Nb2CO (P-6m2)

The starting structure is that of NbN (P-6m2), with N replaced by equal parts of C and O in one ordered arrangement.

We optimised the atoms and lattice with plane-wave PBE in Quantum ESPRESSO, keeping the symmetry. For comparison we relaxed it with the machine-learned potential SevenNet-0.

Computing times, on virtual CPUs of a shared server
Method | k-points | One run
PBE (Quantum ESPRESSO) | 14×14×6 | 82 s on 1 CPU
SevenNet-0 | n/a | under 1 s on 1 CPU
One run is the wall time to compute the 4-atom cell from scratch, at fixed geometry with those k-points, plus any analysis of its bands, orbitals and charges, which differs between methods.

The density of states is a broadened average over interpolated bands, and can be 20% or more from the value at the Fermi level itself. The formation energy's elemental references include diamond-cubic C.

The crystal is hexagonal (P-6m2). Its primitive cell in POSCAR format:
Nb2CO
1.0
2.9869 0 0
-1.4935 2.5868 0
0 0 5.8875
C O Nb
1 1 2
Direct
0 0 0
0 0 0.5
0.3333 0.6667 0.2411
0.3333 0.6667 0.7589

Property | Method and value
Formation energy (eV/atom) | PBE gives −1.171, SevenNet-0 gives −0.882
Volume per atom (Å³) | PBE gives 11.37, SevenNet-0 gives 11.44
Bulk modulus (GPa) | PBE gives 267, SevenNet-0 gives 243
Density of states at E_F (states/eV per atom) | PBE gives 0.12
Shear modulus (GPa) | PBE gives 163, SevenNet-0 gives 73
Highest phonon at Γ (cm⁻¹) | PBE gives 627, SevenNet-0 gives 516

It has no band gap in PBE, and the states at the Fermi level are mainly Nb d.

At 0 K, PBE finds no imaginary vibration at the zone centre, though SevenNet-0 finds it unstable, with imaginary vibration in a supercell of 16 atoms (down to 75i cm⁻¹).